Relaxed structures: Co3Ag

Films of Co3Ag with (100) faces were cut to different thicknesses. Each has the bulk's composition, and bare surfaces. The in-plane lattice was held at the bulk's, and all atoms relaxed.

The (100) surface of Co3Ag (I4/mmm), 3.7 Å film, spin-polarized, relaxed in PBE (VASP):
8
Lattice="7.3713 0 0 0 3.6985 0 0 0 14.8493" pbc="T T F"
Ag 3.686 1.849 5.833
Co 1.489 0 6.754
Co 5.883 0 6.754
Co 0 1.849 7.135
Co 3.686 0 7.715
Co 2.197 1.849 8.095
Co 5.174 1.849 8.095
Ag 0 0 9.017

The (100) surface of Co3Ag (I4/mmm), 5.5 Å film, spin-polarized, relaxed in PBE (VASP):
12
Lattice="7.3713 0 0 0 3.6985 0 0 0 16.6986" pbc="T T F"
Ag 3.686 1.849 6.274
Co 1.81 0 6.629
Co 5.561 0 6.629
Co 0 1.849 6.583
Ag 0 0 8.349
Co 3.686 0 8.349
Co 1.896 1.849 8.349
Co 5.475 1.849 8.349
Co 1.81 0 10.07
Co 5.561 0 10.07
Co 0 1.849 10.116
Ag 3.686 1.849 10.424

The (100) surface of Co3Ag (I4/mmm), 7.4 Å film, spin-polarized, relaxed in PBE (VASP):
16
Lattice="7.3713 0 0 0 3.6985 0 0 0 18.5478" pbc="T T F"
Ag 3.686 1.849 6.113
Co 1.693 0 6.641
Co 5.678 0 6.641
Co 0 1.849 6.646
Co 3.686 0 8.08
Co 1.876 1.849 8.145
Co 5.495 1.849 8.145
Ag 0 0 8.572
Ag 3.686 1.849 9.976
Co 1.809 0 10.403
Co 5.562 0 10.403
Co 0 1.849 10.468
Co 3.686 0 11.902
Co 1.993 1.849 11.907
Co 5.379 1.849 11.907
Ag 0 0 12.435
